Relaxed structures: Y4Pd4AlBi

In Y4Pd4AlBi, every Al atom was replaced by Si, Ga or In. Each began in the structure of Y4Pd4AlBi, and the atoms and the lattice relaxed within its symmetry.

Y4Pd4InBi (P4/m), held on the lattice of Y4Pd4AlBi, relaxed in PBE (VASP):
{"group": "P4/m", "cell": {"a": 7.592, "c": 3.877}, "sites": [["Bi", "1a", 0, 0, 0], ["In", "1c", 0.5, 0.5, 0], ["Pd", "4j", 0.135, 0.3806, 0], ["Y", "4k", 0.1764, 0.6727, 0.5]]}
